Cd5ZnS4TeSe (Pm)

This crystal was modelled from Cd5ZnS4Se2 (Pmm2; itself made from CdS by substitution) by replacing 50% of the Se by Te in an ordered pattern.

How was it computed?
VASP relaxed the cell in HSE06, with PBE PAW potentials (S, Zn, Se, Cd, Te_GW), a 450 eV cutoff, Gaussian smearing of 0.02 eV, 25% exact exchange screened at 0.2 1/Å, and energies, forces and stresses corrected to twice the k-points along each axis by r2SCAN's change. A copy was also relaxed with r2SCAN (VASP).

Computing times, on virtual CPUs of a shared Intel Xeon server
Method | k-points | One run
HSE06 (VASP) | 3×1×2 | 4.4 min on 4 CPUs
r2SCAN (VASP) | 6×2×5 | 4 min on 12 CPUs
mBJ (VASP) | 6×2×5 | 6.5 min on 2 CPUs
MVS (VASP) | 6×2×5 | 4.4 min on 4 CPUs
B1WC (VASP) | 4×1×3 | 2.2 min on 12 CPUs
One run is the wall time to compute the 12-atom cell from scratch, at fixed geometry with those k-points, plus any analysis of its bands, orbitals and charges, which differs between methods. Semilocal runs correct the energies, forces and stresses of HSE06 (VASP) for a coarse k-mesh, and a single run's time leaves them out.

Spin-orbit coupling is left out of the properties listed below, though the crystal holds Te. The formation energy's elemental references include the S8 molecule. The HSE06 k-mesh is coarse, which can put its gap about 0.1 eV off.

What does the calculation predict?
Property | HSE06 | r2SCAN
Band gap (eV) | 1.29 | 0.80
Formation energy (eV/atom) | −0.718 | −0.743
Volume per atom (Å³) | 26.54 | 26.40

In HSE06 the gap is direct; the valence edge is mainly Te p; the conduction edge is mainly Cd s and S s. PBEsol+D3(BJ) in the program Quantum ESPRESSO disagrees on the band gap, giving 0.25 eV. Local-orbital vdW-DF in the program SIESTA disagrees on the band gap, giving 0.31 eV.

What is known of its stability?
At 0 K, the machine-learned potential PET-OMat-S finds no imaginary vibration in a supercell of 48 atoms.

Where are the atoms?
data_Cd5ZnS4TeSe
_symmetry_space_group_name_H-M 'Pm'
_symmetry_Int_Tables_number 6
_cell_length_a 5.962
_cell_length_b 4.203
_cell_length_c 12.708
_cell_angle_alpha 90
_cell_angle_beta 90.16
_cell_angle_gamma 90
loop_
_atom_site_label
_atom_site_fract_x
_atom_site_fract_y
_atom_site_fract_z
S1 0.7443 0.5 0.1591
S2 0.2433 0 0.995
S3 0.7396 0.5 0.8343
S4 0.784 0.5 0.5075
Zn1 0.9891 0 0.5106
Te1 0.2417 0 0.3407
Se1 0.2395 0 0.6642
Cd1 0.9844 0 0.8352
Cd2 0.5101 0.5 0.663
Cd3 0.5487 0.5 0.3383
Cd4 0.9885 0 0.1547
Cd5 0.4868 0.5 0.9975